Crystal record: BaSrCrTaO6 (F-43m)

BaSrCrTaO6 was modelled from Sr2CrTaO6 (I4/m) by replacing 50% of the Sr by Ba in an ordered pattern.

Method
The geometry is from HSE06 (our DFT code, 420 eV cutoff) under symmetry constraints. Single-point runs followed with PBEsol+SOC (VASP). Values from r2SCAN (our DFT code) follow a separate relaxation.

Computing times, on virtual CPUs of a shared Intel Xeon server
Method | k-points | One run
HSE06 (our DFT code) | 6×6×6 | 1.9 min on 6 CPUs
r2SCAN (our DFT code) | 6×6×6 | 2.2 min on 1 CPU
PBEsol+SOC (VASP) | 6×6×6 | not given
mBJ (VASP) | 6×6×6 | not given
TM (VASP) | 6×6×6 | not given
Hartree-Fock (our DFT code) | 3×3×3 | 3.7 min on 1 CPU
PBEsol+DMFT (w2dynamics) | 8×8×8 | not given
One run is the wall time to compute the 10-atom cell from scratch, at fixed geometry with those k-points, plus any analysis of its bands, orbitals and charges, which differs between methods. Semilocal runs correct the energies, forces and stresses of Hartree-Fock (our DFT code) for a coarse k-mesh, and a single run's time leaves them out. DMFT's k-points and times are for primitive cells, which can have fewer atoms, and one run covers its bands and all the iterations of its loop.

Bulk BaSrCrTaO6 was computed with parallel spins. At its relaxed geometry under PBEsol, the lower of two antiparallel starts ends about 65 meV per magnetic atom lower, so the moment, gap and stability given are not the ground state's. A review of the runs doubts the band gap from Hartree-Fock (our DFT code), as the step to a band edge, which was taken from another method's bands, may not hold here.

Structure
The crystal is cubic (F-43m). Its primitive cell in POSCAR format:
BaSrCrTaO6
1.0
-2.8154 2.8154 3.9815
2.8154 -2.8154 3.9815
2.8154 2.8154 -3.9815
O Cr Ba Sr Ta
6 1 1 1 1
Direct
0.251 0.251 0
0.749 0.749 0
0.251 0.251 0.502
0.749 0.749 0.498
0.251 0.749 0
0.749 0.251 0
0 0 0
0.75 0.25 0.5
0.25 0.75 0.5
0.5 0.5 0

Properties
Method | Band gap (eV) | Formation energy (eV/atom) | Spin moment per atom (μB) | Volume per atom (Å³)
HSE06 | 3.77 | −2.960 | 0.30 | 12.62
r2SCAN | 2.06 | −3.132 | 0.30 | 12.68
PBEsol+SOC | 0.76 | n/a | 0.30 | n/a

Hartree-Fock typically makes a semiconductor's gap 5.9 eV too wide. Hartree-Fock in our DFT code disagrees on the band gap, giving 13.31 eV. Dynamical mean-field theory (PBEsol+DMFT in w2dynamics; U = 5.7 eV and J = 0.7 eV on Cr d; a static U of 8 eV on O p) describes the paramagnet at 600 K. Such results depend on U and J, and a gap is typically 0.6 eV off. The paramagnet is an insulator, whose states are 74% Cr d just below the gap and 67% just above. It has a gap of about 2.9 eV and unscreened d moments of up to 2.9 μB.

Stability
At 0 K, HSE06 finds no imaginary vibration at the zone centre. Its HSE06 energy of mixing from Sr2CrTaO6 and Ba2CrTaO6 in the I4/m structure is +7 meV/atom.